Relaxed structures: TiMo2TaS8

One point defect at a time was put into TiMo2TaS8: S vacancy (next to 2 Mo and 1 Ti); S-on-Mo antisite (site 1 of 2); Mo vacancy (site 2 of 2). The perfect cell has 24 atoms. Its lattice was held, and the atoms relaxed.

TiMo2TaS8 (Pmm2), relaxed in r2SCAN+D3(BJ):
{"group": "Pmm2", "cell": {"a": 3.239, "b": 12.16, "c": 5.655}, "sites": [["Mo", "1b", 0, 0.5, 0.6646], ["Mo", "1c", 0.5, 0, 0.8352], ["S", "2g", 0, 0.1259, 0.6704], ["S", "2g", 0, 0.3743, 0.3342], ["S", "2h", 0.5, 0.128, 0.1633], ["S", "2h", 0.5, 0.3756, 0.8295], ["Ta", "1a", 0, 0, 0.3301], ["Ti", "1d", 0.5, 0.5, 0.1753]]}

TiMo2TaS8 (Pmm2), relaxed in PBE+D3(BJ):
{"group": "Pmm2", "cell": {"a": 3.217, "b": 11.862, "c": 5.617}, "sites": [["Mo", "1b", 0, 0.5, 0.6656], ["Mo", "1c", 0.5, 0, 0.835], ["S", "2g", 0, 0.1306, 0.6713], ["S", "2g", 0, 0.3706, 0.3338], ["S", "2h", 0.5, 0.1323, 0.163], ["S", "2h", 0.5, 0.3713, 0.8294], ["Ta", "1a", 0, 0, 0.3322], ["Ti", "1d", 0.5, 0.5, 0.1725]]}

A neutral S vacancy (next to 2 Mo and 1 Ti) in TiMo2TaS8 (Pmm2), 24-atom cell, relaxed in r2SCAN+D3(BJ):
23
Lattice="-6.4771 0 0 3.2385 0 5.6554 0 12.1601 0" pbc="T T T"
Mo -4.858 0.018 0.948
Mo -1.619 0.016 0.94
S -4.858 7.114 0.889
S -1.619 7.638 0.947
S -1.619 4.557 0.968
S -3.236 1.548 1.877
S -0.002 1.548 1.877
S -3.237 10.646 1.875
S -0.001 10.646 1.875
Mo -3.103 6.083 1.985
Mo -0.135 6.083 1.985
S -3.248 7.701 3.718
S 0.01 7.701 3.718
Ta -3.244 0.016 3.796
Ta 0.006 0.016 3.796
S -3.261 4.546 3.814
S 0.022 4.546 3.814
Ti -1.619 6.16 4.428
S -1.619 1.568 4.743
S 1.619 1.573 4.744
Ti 1.619 6.118 4.674
S -1.619 10.627 4.744
S 1.619 10.619 4.744

A neutral S vacancy (next to 2 Mo and 1 Ti) in TiMo2TaS8 (Pmm2), 24-atom cell, relaxed in PBE+D3(BJ):
23
Lattice="-6.4341 0 0 3.2171 0 5.6172 0 11.8616 0" pbc="T T T"
Mo -4.826 0.014 0.946
Mo -1.609 0.01 0.947
S -1.609 4.397 0.949
S -4.826 7.041 0.883
S -1.609 7.492 0.937
S -3.216 1.559 1.867
S -0.001 1.559 1.867
S -3.218 10.324 1.864
S 0.001 10.324 1.864
Mo -3.098 5.93 1.958
Mo -0.119 5.93 1.958
S -3.223 7.552 3.687
S 0.006 7.552 3.687
Ta -3.218 0.01 3.768
Ta 0 0.01 3.768
S -3.237 4.385 3.778
S 0.02 4.385 3.778
Ti -1.609 6.002 4.418
Ti 1.609 5.969 4.638
S -1.609 1.579 4.719
S 1.609 1.576 4.722
S -1.609 10.307 4.722
S 1.609 10.305 4.723

A neutral S-on-Mo antisite (site 1 of 2) in TiMo2TaS8 (Pmm2), 24-atom cell, relaxed in r2SCAN+D3(BJ):
24
Lattice="-6.4771 0 0 3.2385 0 5.6554 0 12.1601 0" pbc="T T T"
S -4.874 4.502 0.832
S -4.874 7.668 0.832
Mo -4.855 0.005 0.931
Mo -1.623 0.005 0.936
S -1.869 4.567 0.935
S -1.869 7.603 0.935
S -3.24 1.536 1.867
S 0 1.536 1.864
Mo -3.361 6.085 1.893
S -3.24 10.635 1.867
S 0 10.634 1.864
S 0.559 6.085 2.345
Ta -3.237 0.005 3.789
Ta 0 0.005 3.781
S -0.042 4.546 3.802
S -3.281 4.554 3.782
S -3.281 7.616 3.782
S -0.042 7.624 3.802
S -1.62 1.561 4.73
S 1.621 1.56 4.735
Ti -1.662 6.085 4.72
Ti 1.584 6.085 4.736
S -1.62 10.61 4.73
S 1.621 10.61 4.735

A neutral S-on-Mo antisite (site 1 of 2) in TiMo2TaS8 (Pmm2), 24-atom cell, relaxed in PBE+D3(BJ):
24
Lattice="-6.4341 0 0 3.2171 0 5.6172 0 11.8616 0" pbc="T T T"
S -4.845 4.346 0.835
S -4.845 7.526 0.835
Mo -4.824 0.005 0.934
Mo -1.612 0.005 0.936
S -1.836 4.419 0.918
S -1.836 7.452 0.918
S -3.217 1.553 1.857
S -0.002 1.552 1.852
Mo -3.333 5.936 1.885
S -3.217 10.319 1.857
S -0.002 10.32 1.852
S 0.562 5.936 2.297
Ta -3.217 0.005 3.761
Ta 0.002 0.005 3.754
S -3.264 4.392 3.752
S -0.058 4.382 3.779
S -3.264 7.48 3.752
S -0.058 7.49 3.779
S -1.61 1.573 4.707
S 1.611 1.574 4.713
Ti -1.648 5.936 4.682
Ti 1.567 5.936 4.69
S -1.61 10.299 4.707
S 1.611 10.297 4.713

A neutral Mo vacancy (site 2 of 2) in TiMo2TaS8 (Pmm2), 24-atom cell, relaxed in r2SCAN+D3(BJ):
{"group": "Amm2", "cell": {"a": 12.16, "b": 6.477, "c": 11.311}, "sites": [["Mo", "2a", 0, 0, 0.8445], ["Mo", "4e", 0.5, 0.2499, 0.9168], ["S", "4c", 0.1249, 0, 0.6742], ["S", "4c", 0.1326, 0, 0.1609], ["S", "4c", 0.376, 0, 0.8329], ["S", "4c", 0.3761, 0, 0.3328], ["S", "8f", 0.1274, 0.2428, 0.9201], ["S", "8f", 0.3736, 0.2496, 0.581], ["Ta", "4d", 0, 0.2386, 0.0831], ["Ti", "2b", 0.5, 0, 0.1586], ["Ti", "2b", 0.5, 0, 0.6588]]}

A neutral Mo vacancy (site 2 of 2) in TiMo2TaS8 (Pmm2), 24-atom cell, relaxed in PBE+D3(BJ):
{"group": "Amm2", "cell": {"a": 11.862, "b": 6.434, "c": 11.234}, "sites": [["Mo", "2a", 0, 0, 0.8431], ["Mo", "4e", 0.5, 0.2496, 0.9152], ["S", "4c", 0.1295, 0, 0.6746], ["S", "4c", 0.1371, 0, 0.1625], ["S", "4c", 0.3715, 0, 0.8324], ["S", "4c", 0.3719, 0, 0.3325], ["S", "8f", 0.1307, 0.245, 0.9196], ["S", "8f", 0.3702, 0.2494, 0.5805], ["Ta", "4d", 0, 0.2397, 0.0844], ["Ti", "2b", 0.5, 0, 0.1604], ["Ti", "2b", 0.5, 0, 0.6607]]}
